Computed properties of BiRuO3 (R3m)

BiRuO3 was modelled from BiFeO3 (R3m) by replacing Fe by Sc, then replacing Sc by Ru.

The geometry is from PBEsol (GPAW, 800 eV cutoff) under symmetry constraints. Single-point runs followed with r2SCAN (VASP). Values from the machine-learned potential SevenNet-0 follow a separate relaxation.

Computing times, on virtual CPUs of a shared server
Method | k-points | One run
PBEsol (GPAW) | 8×8×8 | 1.9 min on 6 CPUs
r2SCAN (VASP) | 8×8×8 | not given
SevenNet-0 | n/a | under 1 s on 1 CPU
One run is the wall time to compute the 5-atom cell from scratch, at fixed geometry with those k-points, plus any analysis of its bands, orbitals and charges, which differs between methods.

A machine-learned potential finds that this structure, once disturbed, distorts and gains at least 105 meV per atom. The density of states is a broadened average over interpolated bands, and can be 20% or more from the value at the Fermi level itself. PBEsol often misses the gap of magnetic compounds like this one. The spins were started parallel, and another order may lie lower.

The crystal is trigonal (R3m). Its primitive cell in POSCAR format:
BiRuO3
1.0
2.8644 1.6538 2.2082
-2.8644 1.6538 2.2082
0 -3.3076 2.2082
O Ru Bi
3 1 1
Direct
0.9057 0.9057 0.4519
0.9057 0.4519 0.9057
0.4519 0.9057 0.9057
0.9595 0.9595 0.9595
0.5042 0.5042 0.5042

Property | Method and value
Formation energy (eV/atom) | PBEsol gives −0.887, SevenNet-0 gives −0.903
Spin moment per atom (μB) | PBEsol gives 0.08, r2SCAN gives 0.20
Volume per atom (Å³) | PBEsol gives 12.55, SevenNet-0 gives 13.79
Density of states at E_F (states/eV per atom) | PBEsol gives 0.58, r2SCAN gives 0.31

It has no band gap in PBEsol, and the states at the Fermi level are mainly Ru d.

At 0 K, SevenNet-0 finds it unstable, with imaginary vibration at the zone centre (down to 76i cm⁻¹).